Relaxed structures: InAlP2

The amount of Ge in strained InAlP2 was varied, by putting it in place of one P atom (next to 1 Al and 3 In) in cells of 28, 16 and 8 atoms. In each cell the atoms and the lattice normal to the strained plane relaxed.

InAlP2 (R3m), under -2.4% of biaxial strain in the (0001) plane ({111} on the underlying cubic axes), relaxed in PBEsol (VASP):
{"group": "R3m", "cell": {"a": 3.913, "c": 19.946}, "sites": [["Al", "3a", 0, 0, 0.5004], ["In", "3a", 0, 0, 0.0021], ["P", "3a", 0, 0, 0.1292], ["P", "3a", 0, 0, 0.6182]]}

Ge substituting for P (next to 1 Al and 3 In) in InAlP2 (R3m), under -2.4% of biaxial strain in the (0001) plane ({111} on the underlying cubic axes), 7.14% Ge, relaxed in PBEsol (VASP):
{"group": "R3", "cell": {"a": 10.354, "c": 20.152}, "sites": [["Al", "3a", 0, 0, 0.3512], ["Al", "9b", 0.0495, 0.8105, 0.0251], ["Al", "9b", 0.1434, 0.4276, 0.3579], ["Ge", "3a", 0, 0, 0.4707], ["In", "3a", 0, 0, 0.8606], ["In", "9b", 0.0465, 0.8108, 0.5295], ["In", "9b", 0.1405, 0.4258, 0.858], ["P", "3a", 0, 0, 0.987], ["P", "9b", 0.048, 0.8088, 0.1423], ["P", "9b", 0.0489, 0.8089, 0.6551], ["P", "9b", 0.1408, 0.4264, 0.9837], ["P", "9b", 0.1462, 0.4278, 0.4752]]}

Ge substituting for P (next to 1 Al and 3 In) in InAlP2 (R3m), under -2.4% of biaxial strain in the (0001) plane ({111} on the underlying cubic axes), 12.5% Ge, relaxed in PBEsol (VASP):
{"group": "R3m", "cell": {"a": 7.827, "c": 20.321}, "sites": [["Al", "3a", 0, 0, 0.0052], ["Al", "9b", 0.0022, 0.5011, 0.9986], ["Ge", "3a", 0, 0, 0.8875], ["In", "3a", 0, 0, 0.499], ["In", "9b", 0.0037, 0.5019, 0.4948], ["P", "3a", 0, 0, 0.3723], ["P", "9b", 0.0026, 0.5013, 0.3706], ["P", "9b", 0.0036, 0.5018, 0.8813]]}

Ge substituting for P (next to 1 Al and 3 In) in InAlP2 (R3m), under -2.4% of biaxial strain in the (0001) plane ({111} on the underlying cubic axes), 25% Ge, spin-polarized, relaxed in PBEsol (VASP):
8
Lattice="3.9133 0 0 1.9567 -3.389 0 0 -2.2594 -13.7971" pbc="T T T"
In 3.913 -2.259 -13.792
P 3.913 -2.259 -11.254
Al 1.957 -3.389 -10.487
Ge 1.957 -3.389 -7.993
In 1.957 -1.13 -6.64
P 1.957 -1.13 -4.113
Al 3.913 -2.259 -3.354
P 3.913 -2.259 -1.005
